Computed properties of Ca2HfZrSb2P2 (P2/m)

Ca2HfZrSb2P2 was derived from Ca2HfZrSb4 (P2/m) by replacing 50% of the Sb by P in an ordered pattern.

The geometry is from r2SCAN (our DFT code, 500 eV cutoff) under symmetry constraints. Values from the hybrid HSE06 (our DFT code) and PBEsol (our DFT code) follow a separate relaxation.

Computing times, on virtual CPUs of a shared AMD EPYC server
Method | k-points | One run
r2SCAN (our DFT code) | 6×9×5 | 89 s on 1 CPU
r2SCAN (VASP) | 6×9×5 | not given
PBEsol (our DFT code) | 6×9×5 | 57 s on 1 CPU
LAK (VASP) | 6×9×5 | not given
MS-PBEl (VASP) | 6×9×5 | not given
HSE06 (our DFT code) | 5×7×4 | 56 s on 4 CPUs
One run is the wall time to compute the 8-atom cell from scratch, at fixed geometry with those k-points, plus any analysis of its bands, orbitals and charges, which differs between methods.

The formation energy's elemental references include orthorhombic P. HSE06 tends to make a metal's bands too wide and its moments too large, so a GGA is often nearer to measurement. The density of states is a broadened average over interpolated bands, and can be 20% or more from the value at the Fermi level itself.

The crystal is monoclinic (P2/m). Its primitive cell in JSON:
{"lattice_angstrom": [[7.0101, 0.0, -0.0104], [0.0, 4.0419, 0.0], [-2.3446, 0.0, 7.0065]], "species": ["Ca", "Ca", "Zr", "Sb", "Sb", "P", "P", "Hf"], "fractional": [[0.0, 0.0, 0.0], [0.5, 0.5, 0.0], [0.5, 0.0, 0.5], [0.2434, 0.0, 0.7353], [0.7566, 0.0, 0.2647], [0.2592, 0.5, 0.2913], [0.7408, 0.5, 0.7087], [0.0, 0.5, 0.5]]}

Property | Method and value
Formation energy (eV/atom) | r2SCAN gives −1.097, HSE06 gives −1.045, PBEsol gives −0.940
Volume per atom (Å³) | r2SCAN gives 24.80, HSE06 gives 24.70, PBEsol gives 23.82
Bulk modulus (GPa) | PBEsol gives 70
Density of states within 0.4 eV of E_F (states/eV per atom) | r2SCAN gives 0.16, HSE06 gives 0.12, PBEsol gives 0.21

It has no band gap in r2SCAN, and the states at the Fermi level are mainly Zr d, Sb p and Hf d. It has none in HSE06 either.

At 0 K, r2SCAN finds no imaginary vibration at the zone centre. Its r2SCAN energy of mixing from Ca2HfZrSb4 and Ca2HfZrP4 in the P2/m structure is +115 meV/atom.